Monoclinic MgCd3SeSTe2 from first principles

This crystal was modelled from MgCd3S2Te2 (Cm; itself made from CdTe by substitution) by replacing 50% of the S by Se in an ordered pattern.

We optimised the atoms and lattice with plane-wave r2SCAN in VASP, keeping the symmetry. We then ran the hybrid HSE06 (VASP) on the result. For comparison we relaxed it with PBEsol (VASP).

Computing times, on virtual CPUs of a shared AMD EPYC server
Method | k-points | One run
r2SCAN (VASP) | 7×7×4 | not given
PBEsol (VASP) | 7×7×4 | not given
TM (VASP) | 7×7×4 | not given
GLLB-SC (GPAW) | 7×7×4 | 3.5 min on 2 CPUs
B3PW91 (VASP) | 4×4×2 | not given
HSE06 (VASP) | 4×4×2 | not given
One run is the wall time to compute the 8-atom cell from scratch, at fixed geometry with those k-points, plus any analysis of its bands, orbitals and charges, which differs between methods.

Spin-orbit coupling is left out of the properties listed below, though the crystal holds Te. The formation energy's elemental references include the S8 molecule.

Property | r2SCAN | HSE06 | PBEsol
Band gap (eV) | 1.34 | 1.71 | 0.81
Formation energy (eV/atom) | −0.823 | n/a | −0.628
Volume per atom (Å³) | 30.21 | n/a | 29.55
Bulk modulus (GPa) | 47 | n/a | 47
Harmonic-mean electron mass (m_e) | 0.133 | n/a | 0.095
Harmonic-mean hole mass (m_e) | 0.31 | n/a | 0.22

In r2SCAN the gap is direct; the valence edge is mainly Te p; the conduction edge is mainly Cd s and Te s.

At 0 K, PBEsol finds no imaginary vibration at the zone centre.

data_MgCd3SeSTe2
_symmetry_space_group_name_H-M 'Cm'
_symmetry_Int_Tables_number 8
_cell_length_a 14.614
_cell_length_b 4.412
_cell_length_c 7.63
_cell_angle_alpha 90
_cell_angle_beta 100.74
_cell_angle_gamma 90
loop_
_atom_site_label
_atom_site_fract_x
_atom_site_fract_y
_atom_site_fract_z
Mg1 0.5004 0 0.4717
Se1 0.6793 0 0.5505
S1 0.9459 0 0.3305
Cd1 0.9929 0 0.021
Cd2 0.7671 0 0.2729
Cd3 0.2388 0 0.7331
Te1 0.4352 0 0.7984
Te2 0.1903 0 0.0719

Mg has 2 S at 2.52, 1 Se at 2.57 and 1 Te at 2.83 Å.